Relaxed structures: MgZnCl4

In MgZnCl4, every Cl atom was replaced by Br or I. Each began in the structure of MgZnCl4, and the atoms and the lattice relaxed within its symmetry.

MgZnBr4 (P2/m), held on the lattice of MgZnCl4, relaxed in PBE+D3(BJ) (VASP):
{"group": "P2/m", "cell": {"a": 5.831, "b": 3.583, "c": 6.199, "beta": 90.14}, "sites": [["Br", "2m", 0.2595, 0, 0.6643], ["Br", "2n", 0.2637, 0.5, 0.1682], ["Mg", "1a", 0, 0, 0], ["Zn", "1f", 0, 0.5, 0.5]]}
